Relaxed structures: GeSi2

One point defect at a time was put into GeSi2: Si vacancy (site 8 of 8); Ge vacancy (next to 4 Ge); Ge vacancy (next to 4 Si). The perfect cell has 36 atoms. Its lattice was held, and the atoms relaxed.

A neutral Si vacancy (site 8 of 8) in GeSi2 (P3m1), 36-atom cell, relaxed in LDA (GPAW):
35
Lattice="-5.7829 -3.3388 0 0 6.6775 0 0 0 -19.1101" pbc="T T T"
Si -1.886 0.906 -18.929
Si -3.897 4.245 -18.929
Si 0 4.287 -18.777
Ge -1.903 1.019 -16.491
Ge -3.88 4.357 -16.491
Ge 0 4.398 -16.383
Ge -3.833 -0.082 -15.55
Ge -1.95 3.257 -15.55
Ge 0 6.637 -15.479
Ge -3.838 0.021 -13.072
Ge -1.944 3.359 -13.072
Ge 0 0.049 -13.017
Si -3.842 -2.18 -12.176
Si -1.941 1.159 -12.176
Si 0 4.476 -12.248
Si 0 4.559 -9.881
Si -3.836 -2.097 -9.786
Si -1.947 1.242 -9.786
Si 0 0.104 -9.086
Si -3.897 0.148 -8.983
Si -1.886 3.486 -8.983
Si 0 0.211 -6.73
Si -3.927 0.284 -6.576
Si -1.856 3.623 -6.576
Si -3.859 -2.004 -5.947
Si -1.924 1.335 -5.947
Si 0 4.83 -5.558
Si -1.989 0.956 -3.633
Si -3.794 4.295 -3.633
Si 0 6.291 -3.31
Si -4.062 -0.122 -2.956
Si -1.721 3.217 -2.956
Ge 0 6.395 -0.771
Ge -3.88 -0.164 -0.563
Ge -1.902 3.174 -0.563

A neutral Ge vacancy (next to 4 Ge) in GeSi2 (P3m1), 36-atom cell, spin-polarized, relaxed in LDA (GPAW):
{"group": "P31m", "cell": {"a": 6.678, "c": 19.11}, "sites": [["Ge", "1a", 0, 0, 0.0267], ["Ge", "1a", 0, 0, 0.7003], ["Ge", "2b", "1/3", "2/3", 0.0178], ["Ge", "2b", "1/3", "2/3", 0.6866], ["Ge", "2b", "1/3", "2/3", 0.8153], ["Ge", "3c", 0, 0.7367, 0.848], ["Si", "1a", 0, 0, 0.1517], ["Si", "1a", 0, 0, 0.3536], ["Si", "1a", 0, 0, 0.4778], ["Si", "2b", "1/3", "2/3", 0.1458], ["Si", "2b", "1/3", "2/3", 0.3558], ["Si", "2b", "1/3", "2/3", 0.4804], ["Si", "3c", 0, 0.6636, 0.189], ["Si", "3c", 0, 0.6648, 0.3135], ["Si", "3c", 0, 0.6695, 0.521], ["Si", "3c", 0, 0.6747, 0.6451], ["Si", "3c", 0, 0.6756, 0.9751]]}

A neutral Ge vacancy (next to 4 Si) in GeSi2 (P3m1), 36-atom cell, relaxed in LDA (GPAW):
35
Lattice="-5.7829 -3.3388 0 0 6.6775 0 0 0 -19.1101" pbc="T T T"
Si -1.911 1.061 -18.608
Si -3.805 4.458 -18.608
Ge -5.626 1.019 -18.312
Ge -4 -2.191 -16.205
Ge -2.032 1.216 -16.205
Ge -4.379 0.299 -15.742
Ge -1.701 3.678 -15.527
Ge -0.183 6.307 -15.527
Ge -4.077 0.125 -13.164
Ge -0.149 0.039 -13.069
Ge -2.039 3.444 -13.069
Si -4.006 -2.123 -12.281
Si -2.095 1.187 -12.281
Si -0.145 4.532 -12.121
Si -3.963 -2.156 -9.888
Si -2.045 1.166 -9.888
Si -0.098 4.505 -9.778
Si -0.102 0.075 -9.061
Si -2.047 3.385 -9.061
Si -3.939 0.045 -9.035
Si -3.895 0.02 -6.658
Si -0.052 0.039 -6.675
Si -1.99 3.359 -6.675
Si -3.903 -2.206 -5.858
Si -1.971 1.14 -5.858
Si -0.049 4.477 -5.898
Si -5.781 1.108 -3.524
Si -1.919 1.111 -3.474
Si -3.852 4.44 -3.474
Si -3.857 -0.002 -2.707
Si -5.777 3.307 -2.692
Si -1.9 3.345 -2.692
Si -3.793 -0.039 -0.343
Ge -5.725 3.273 -0.257
Ge -1.845 3.317 -0.257
